Relaxed structures: NbWS3Se

One point defect at a time was put into NbWS3Se: S vacancy (site 1 of 6); Se vacancy (site 1 of 2). The perfect cell has 48 atoms. Its lattice was held, and the atoms relaxed.

NbWS3Se (P3m1), relaxed in r2SCAN+rVV10:
{"group": "P3m1", "cell": {"a": 3.286, "c": 24.961}, "sites": [["Nb", "1b", "1/3", "2/3", 0.8721], ["Nb", "1c", "2/3", "1/3", 0.6258], ["S", "1b", "1/3", "2/3", 0.187], ["S", "1b", "1/3", "2/3", 0.5627], ["S", "1b", "1/3", "2/3", 0.6887], ["S", "1c", "2/3", "1/3", 0.4405], ["S", "1c", "2/3", "1/3", 0.8094], ["S", "1c", "2/3", "1/3", 0.9353], ["Se", "1b", "1/3", "2/3", 0.0592], ["Se", "1c", "2/3", "1/3", 0.3128], ["W", "1b", "1/3", "2/3", 0.3801], ["W", "1c", "2/3", "1/3", 0.1266]]}

A neutral S vacancy (site 1 of 6) in NbWS3Se (P3m1), 48-atom cell, relaxed in r2SCAN+rVV10:
{"group": "P3m1", "cell": {"a": 6.571, "c": 24.961}, "sites": [["Nb", "1a", 0, 0, 0.3748], ["Nb", "1c", "2/3", "1/3", 0.1281], ["Nb", "3d", 0.0021, 0.5011, 0.3749], ["Nb", "3d", 0.1667, 0.3333, 0.1281], ["S", "1a", 0, 0, 0.0649], ["S", "1a", 0, 0, 0.1909], ["S", "1c", "2/3", "1/3", 0.3124], ["S", "1c", "2/3", "1/3", 0.4378], ["S", "1c", "2/3", "1/3", 0.8127], ["S", "3d", 0, 0.5, 0.0649], ["S", "3d", 0.1664, 0.3328, 0.4381], ["S", "3d", 0.1665, 0.333, 0.3119], ["S", "3d", 0.1666, 0.3332, 0.8127], ["S", "3d", 0.5, 0, 0.1909], ["S", "3d", 0.501, 0.0019, 0.5595], ["Se", "1a", 0, 0, 0.6864], ["Se", "1c", "2/3", "1/3", 0.9406], ["Se", "3d", 0.0054, 0.5027, 0.6863], ["Se", "3d", 0.1667, 0.3334, 0.9406], ["W", "1a", 0, 0, 0.8732], ["W", "1c", "2/3", "1/3", 0.6195], ["W", "3d", 0, 0.5, 0.8731], ["W", "3d", 0.1635, 0.327, 0.6191]]}

A neutral S vacancy (site 1 of 6) in NbWS3Se (P3m1), 48-atom cell, relaxed in rVV10:
{"group": "P3m1", "cell": {"a": 6.655, "c": 25.006}, "sites": [["Nb", "1a", 0, 0, 0.375], ["Nb", "1c", "2/3", "1/3", 0.1282], ["Nb", "3d", 0.0004, 0.5002, 0.375], ["Nb", "3d", 0.1667, 0.3333, 0.1283], ["S", "1a", 0, 0, 0.0644], ["S", "1a", 0, 0, 0.1916], ["S", "1c", "2/3", "1/3", 0.3116], ["S", "1c", "2/3", "1/3", 0.4388], ["S", "1c", "2/3", "1/3", 0.8118], ["S", "3d", 0, 0.5, 0.0644], ["S", "3d", 0.1666, 0.3332, 0.4388], ["S", "3d", 0.1666, 0.3332, 0.8118], ["S", "3d", 0.1666, 0.3332, 0.3115], ["S", "3d", 0.5, 0, 0.1916], ["S", "3d", 0.5009, 0.0017, 0.5583], ["Se", "1a", 0, 0, 0.6875], ["Se", "1c", "2/3", "1/3", 0.9417], ["Se", "3d", 0.0052, 0.5026, 0.687], ["Se", "3d", 0.1667, 0.3334, 0.9417], ["W", "1a", 0, 0, 0.8729], ["W", "1c", "2/3", "1/3", 0.619], ["W", "3d", 0, 0.5, 0.8729], ["W", "3d", 0.163, 0.3259, 0.6186]]}

A neutral Se vacancy (site 1 of 2) in NbWS3Se (P3m1), 48-atom cell, relaxed in r2SCAN+rVV10:
{"group": "P3m1", "cell": {"a": 6.571, "c": 24.961}, "sites": [["Nb", "1a", 0, 0, 0.3743], ["Nb", "1c", "2/3", "1/3", 0.1279], ["Nb", "3d", 0.1711, 0.3421, 0.1279], ["Nb", "3d", 0.5047, 0.0095, 0.3745], ["S", "1a", 0, 0, 0.0661], ["S", "1a", 0, 0, 0.1892], ["S", "1a", 0, 0, 0.5585], ["S", "1c", "2/3", "1/3", 0.3101], ["S", "1c", "2/3", "1/3", 0.4392], ["S", "1c", "2/3", "1/3", 0.8126], ["S", "3d", 0.0069, 0.5034, 0.5603], ["S", "3d", 0.1666, 0.3331, 0.8125], ["S", "3d", 0.1674, 0.3349, 0.4369], ["S", "3d", 0.1677, 0.3354, 0.3123], ["S", "3d", 0.5009, 0.0018, 0.0643], ["S", "3d", 0.501, 0.0021, 0.191], ["Se", "1c", "2/3", "1/3", 0.9403], ["Se", "3d", 0.1666, 0.3333, 0.9404], ["Se", "3d", 0.501, 0.002, 0.6871], ["W", "1a", 0, 0, 0.873], ["W", "1c", "2/3", "1/3", 0.6198], ["W", "3d", 0.0001, 0.5, 0.873], ["W", "3d", 0.1609, 0.3218, 0.62]]}

A neutral Se vacancy (site 1 of 2) in NbWS3Se (P3m1), 48-atom cell, relaxed in rVV10:
{"group": "P3m1", "cell": {"a": 6.655, "c": 25.006}, "sites": [["Nb", "1a", 0, 0, 0.3743], ["Nb", "1c", "2/3", "1/3", 0.128], ["Nb", "3d", 0.1667, 0.3333, 0.128], ["Nb", "3d", 0.5002, 0.0005, 0.3746], ["S", "1a", 0, 0, 0.0641], ["S", "1a", 0, 0, 0.1913], ["S", "1a", 0, 0, 0.5571], ["S", "1c", "2/3", "1/3", 0.311], ["S", "1c", "2/3", "1/3", 0.4384], ["S", "1c", "2/3", "1/3", 0.8116], ["S", "3d", 0, 0.5, 0.1913], ["S", "3d", 0.007, 0.5035, 0.5596], ["S", "3d", 0.1665, 0.3331, 0.8115], ["S", "3d", 0.1666, 0.3332, 0.4382], ["S", "3d", 0.1668, 0.3336, 0.3111], ["S", "3d", 0.5, 0, 0.0641], ["Se", "1c", "2/3", "1/3", 0.9414], ["Se", "3d", 0.1667, 0.3334, 0.9414], ["Se", "3d", 0.5009, 0.0018, 0.6883], ["W", "1a", 0, 0, 0.8727], ["W", "1c", "2/3", "1/3", 0.6196], ["W", "3d", 0.0001, 0.5001, 0.8727], ["W", "3d", 0.1602, 0.3204, 0.6199]]}
